Relaxed structures: SnZnSeTe

In SnZnSeTe, one Sn atom in 7 was replaced by Ga, In or Bi. All runs used one cell of 28 atoms, in which the atoms and the lattice relaxed.

SnZnSeTe (R3m), relaxed in PBEsol (doubtful):
{"group": "R3m", "cell": {"a": 4.071, "c": 20.735}, "sites": [["Se", "3a", 0, 0, 0.7422], ["Sn", "3a", 0, 0, 0.9753], ["Te", "3a", 0, 0, 0.2196], ["Zn", "3a", 0, 0, 0.4578]]}

Ga substituting for Sn in SnZnSeTe (R3m), 1 in 7, relaxed in PBEsol:
{"group": "R3", "cell": {"a": 10.758, "c": 20.026}, "sites": [["Ga", "3a", 0, 0, 0.5643], ["Se", "3a", 0, 0, 0.8064], ["Se", "9b", 0.0422, 0.2305, 0.4737], ["Se", "9b", 0.1455, 0.7174, 0.8051], ["Sn", "9b", 0.0512, 0.2409, 0.2301], ["Sn", "9b", 0.143, 0.7175, 0.5628], ["Te", "3a", 0, 0, 0.3258], ["Te", "9b", 0.0492, 0.2387, 0.9919], ["Te", "9b", 0.1455, 0.7128, 0.3262], ["Zn", "3a", 0, 0, 0.0764], ["Zn", "9b", 0.0425, 0.2394, 0.7436], ["Zn", "9b", 0.1374, 0.7081, 0.074]]}

In substituting for Sn in SnZnSeTe (R3m), 1 in 7, relaxed in PBEsol:
{"group": "R3", "cell": {"a": 10.796, "c": 20.115}, "sites": [["In", "3a", 0, 0, 0.2716], ["Se", "3a", 0, 0, 0.5156], ["Se", "9b", 0.0441, 0.2317, 0.1806], ["Se", "9b", 0.1464, 0.718, 0.5139], ["Sn", "9b", 0.0483, 0.2385, 0.9381], ["Sn", "9b", 0.1431, 0.7156, 0.2715], ["Te", "3a", 0, 0, 0.0325], ["Te", "9b", 0.049, 0.2379, 0.7004], ["Te", "9b", 0.1427, 0.7146, 0.0362], ["Zn", "3a", 0, 0, 0.7845], ["Zn", "9b", 0.047, 0.2382, 0.4503], ["Zn", "9b", 0.1403, 0.7113, 0.7833]]}

Bi substituting for Sn in SnZnSeTe (R3m), 1 in 7, relaxed in PBEsol (doubtful):
{"group": "R3", "cell": {"a": 10.805, "c": 20.392}, "sites": [["Bi", "3a", 0, 0, 0.4345], ["Se", "3a", 0, 0, 0.198], ["Se", "9b", 0.0472, 0.8088, 0.8634], ["Se", "9b", 0.1449, 0.4264, 0.1972], ["Sn", "9b", 0.0458, 0.8101, 0.1023], ["Sn", "9b", 0.1424, 0.4307, 0.436], ["Te", "3a", 0, 0, 0.676], ["Te", "9b", 0.0477, 0.8086, 0.3429], ["Te", "9b", 0.1422, 0.4278, 0.6746], ["Zn", "3a", 0, 0, 0.922], ["Zn", "9b", 0.0535, 0.8148, 0.5865], ["Zn", "9b", 0.1455, 0.4283, 0.922]]}
